Computed properties of GaB12C2 (R-3m)

GaB12C2 was derived from BeB12C2 (R-3m) by replacing Be by Ga. Relaxed with PBEsol (VASP) in place of PBEsol (GPAW), this cell has a mean distance from the Be site to its 2 nearest neighbours of 1.82 Å in place of 1.86 Å, so its geometry is uncertain.

Method
GPAW relaxed the cell in PBEsol, with GPAW's PBE PAW data sets, plane waves to 550 eV, Gaussian smearing of 0.1 eV. A copy was also relaxed with the machine-learned potential PET-OMAD-S.

Computing times, on virtual CPUs of a shared server
Method | k-points | One run
PBEsol (GPAW) | 8×8×8 | 4.1 min on 2 CPUs
rSCAN (GPAW) | 8×8×8 | 3.2 min on 4 CPUs
PET-OMAD-S | n/a | under 1 s on 1 CPU
One run is the wall time to compute the 15-atom cell from scratch, at fixed geometry with those k-points, plus any analysis of its bands, orbitals and charges, which differs between methods.

The density of states is a broadened average over interpolated bands, and can be 20% or more from the value at the Fermi level itself. The formation energy's elemental references include diamond-cubic C.

Structure
The crystal is trigonal (R-3m). Its primitive cell in POSCAR format:
GaB12C2
1.0
2.8146 1.625 4.2605
-2.8146 1.625 4.2605
0 -3.2501 4.2605
Ga B C
1 12 2
Direct
0.5 0.5 0.5
0.6785 0.1905 0.1905
0.1905 0.1905 0.6785
0.1905 0.6785 0.1905
0.3215 0.8095 0.8095
0.8095 0.8095 0.3215
0.8095 0.3215 0.8095
0.329 0.0048 0.0048
0.0048 0.0048 0.329
0.0048 0.329 0.0048
0.671 0.9952 0.9952
0.9952 0.9952 0.671
0.9952 0.671 0.9952
0.6457 0.6457 0.6457
0.3543 0.3543 0.3543

Stability
At 0 K, PET-OMAD-S finds no imaginary vibration at the zone centre. In PBEsol it is unstable against its elements.

Properties
Method | Formation energy (eV/atom) | Volume per atom (Å³) | Bulk modulus (GPa) | Density of states within 0.4 eV of E_F (states/eV per atom)
PBEsol | 0.024 | 7.79 | n/a | 0.13
PET-OMAD-S | −0.011 | 7.79 | 196 | n/a

It has no band gap in PBEsol, and the states at the Fermi level are mainly B p and C p.